Relaxed structures: BeZnSi2As4

The Be and Zn atoms of BeZnSi2As4 were arranged in different patterns on the sites that they share. All patterns used one cell of 24 atoms with 6 of these sites, and the atoms and the lattice relaxed.

BeZnSi2As4 (I-4), relaxed in HSE06 (VASP):
{"group": "I-4", "cell": {"a": 5.464, "c": 10.808}, "sites": [["As", "8g", 0.2361, 0.249, 0.8807], ["Be", "2a", 0, 0, 0], ["Si", "2b", 0, 0, 0.5], ["Si", "2d", 0, 0.5, 0.75], ["Zn", "2c", 0, 0.5, 0.25]]}

BeZnSi2As4 (P1), relaxed in PBEsol (GPAW):
24
Lattice="2.7282 2.7285 -5.4024 2.7281 2.7281 5.4021 5.4524 -10.909 0.0003" pbc="T T T"
As 6.938 -4.114 -4.109
As 4.083 -1.341 -4.027
Si 8.231 -5.51 -2.693
Zn 5.489 -2.789 -2.7
Si 2.698 0.029 -2.713
As 4.076 1.466 -1.434
As 6.758 -6.725 -1.291
As 4.098 -4.142 -1.264
As 6.881 -1.389 -1.332
Si 8.149 -8.157 -0.007
Be 5.445 -5.434 0.01
Si 8.245 -2.775 -0.005
Si 2.696 -2.7 0.017
Be 0.049 -0.038 -0.003
Zn 5.406 0.017 -0.014
As 6.733 -4.076 1.287
As 1.39 1.256 1.332
As 4.144 4.131 1.268
As 3.995 -1.305 1.435
Zn 8.164 -5.438 2.691
Si 5.436 -2.697 2.71
Be 2.708 0.04 2.704
As 4.014 1.373 4.032
As 6.898 -6.932 4.107

BeZnSi2As4 (P1), relaxed in r2SCAN (VASP):
24
Lattice="2.734 2.7345 -5.4049 2.7339 2.7338 5.4046 5.4647 -10.9334 0.0006" pbc="T T T"
As 6.948 -4.136 -4.11
As 4.091 -1.326 -4.028
Si 8.247 -5.519 -2.695
Zn 5.498 -2.791 -2.701
Si 2.705 0.03 -2.714
As 4.072 1.464 -1.432
As 6.793 -6.743 -1.291
As 4.093 -4.151 -1.267
As 6.91 -1.392 -1.334
Si 8.171 -8.177 -0.007
Be 5.458 -5.448 0.008
Si 8.259 -2.779 -0.005
Si 2.703 -2.707 0.016
Be 0.043 -0.037 -0.006
Zn 5.424 0.016 -0.011
As 6.751 -4.073 1.289
As 1.391 1.276 1.334
As 4.151 4.124 1.272
As 4.008 -1.325 1.433
Zn 8.183 -5.449 2.695
Si 5.449 -2.707 2.712
Be 2.712 0.034 2.701
As 4.038 1.375 4.034
As 6.894 -6.942 4.108

BeZnSi2As4 (C2), relaxed in PBEsol (GPAW):
{"group": "C2", "cell": {"a": 7.718, "b": 10.8, "c": 12.208, "beta": 108.43}, "sites": [["As", "4c", 0.0708, 0.0438, 0.6557], ["As", "4c", 0.0862, 0.7895, 0.175], ["As", "4c", 0.0909, 0.5488, 0.6631], ["As", "4c", 0.0919, 0.2841, 0.1731], ["As", "4c", 0.2432, 0.0373, 0.9923], ["As", "4c", 0.2477, 0.7958, 0.5103], ["Be", "2b", 0, 0.9176, 0.5], ["Be", "4c", 0.1657, 0.1672, 0.3353], ["Si", "2a", 0, 0.1649, 0], ["Si", "2b", 0, 0.4178, 0.5], ["Si", "4c", 0.1602, 0.9157, 0.823], ["Si", "4c", 0.1708, 0.6672, 0.3436], ["Zn", "2a", 0, 0.667, 0], ["Zn", "4c", 0.1616, 0.417, 0.8317]]}
